Relaxed structures: Cr3Ge

In Cr3Ge, every Cr atom was replaced by V, Mn or Mo. Each began in the structure of Cr3Ge, and the atoms and the lattice relaxed within its symmetry.

V3Ge (Pm-3n), held on the lattice of Cr3Ge, spin-polarized, relaxed in PBEsol (VASP):
{"group": "Pm-3n", "cell": {"a": 4.527}, "sites": [["Ge", "2a", 0, 0, 0], ["V", "6c", 0, 0.5, 0.25]]}
